Relaxed structures: AgPd

Biaxial strain was applied to AgPd in the (11-20) plane. Positive strain is tensile. The atoms and the rest of the lattice relaxed, so that the only stress is the imposed one.

AgPd (P3m1), relaxed in PBE (VASP):
{"group": "P3m1", "cell": {"a": 2.846, "c": 9.375}, "sites": [["Ag", "1a", 0, 0, 0.4949], ["Ag", "1c", "2/3", "1/3", 0.7552], ["Pd", "1a", 0, 0, 0.0035], ["Pd", "1b", "1/3", "2/3", 0.2465]]}

AgPd (P3m1), -2.4% biaxial strain in the (11-20) plane, relaxed in PBE (VASP):
{"group": "Cm", "cell": {"a": 4.811, "b": 2.936, "c": 9.15, "beta": 90.0}, "sites": [["Ag", "2a", 0.0007, 0, 0.4956], ["Ag", "2a", 0.1504, 0.5, 0.7544], ["Pd", "2a", 0.3497, 0, 0.2468], ["Pd", "2a", 0.4992, 0.5, 0.0032]]}

AgPd (P3m1), -1.2% biaxial strain in the (11-20) plane, relaxed in PBE (VASP):
{"group": "Cm", "cell": {"a": 4.871, "b": 2.885, "c": 9.263, "beta": 90.0}, "sites": [["Ag", "2a", 0.0003, 0, 0.4953], ["Ag", "2a", 0.1598, 0.5, 0.7547], ["Pd", "2a", 0.3403, 0, 0.2467], ["Pd", "2a", 0.4996, 0.5, 0.0033]]}

AgPd (P3m1), +1.2% biaxial strain in the (11-20) plane, relaxed in PBE (VASP):
{"group": "Cm", "cell": {"a": 4.989, "b": 2.816, "c": 9.488, "beta": 90.0}, "sites": [["Ag", "2a", 0.0003, 0, 0.5057], ["Ag", "2a", 0.3277, 0, 0.2443], ["Pd", "2a", 0.1723, 0.5, 0.7538], ["Pd", "2a", 0.4997, 0.5, 0.9963]]}

AgPd (P3m1), +2.4% biaxial strain in the (11-20) plane, relaxed in PBE (VASP):
{"group": "Cm", "cell": {"a": 5.048, "b": 2.792, "c": 9.6, "beta": 90.0}, "sites": [["Ag", "2a", 0.0005, 0, 0.5064], ["Ag", "2a", 0.3235, 0, 0.2435], ["Pd", "2a", 0.1767, 0.5, 0.7541], ["Pd", "2a", 0.4994, 0.5, 0.9959]]}

AgPd (P3m1), +2.4% biaxial strain in the (11-20) plane, other dimensions held, relaxed in PBE (VASP):
{"group": "Cm", "cell": {"a": 5.048, "b": 2.846, "c": 9.6, "beta": 90.0}, "sites": [["Ag", "2a", 0.0002, 0, 0.5069], ["Ag", "2a", 0.3281, 0, 0.243], ["Pd", "2a", 0.172, 0.5, 0.7544], ["Pd", "2a", 0.4997, 0.5, 0.9956]]}
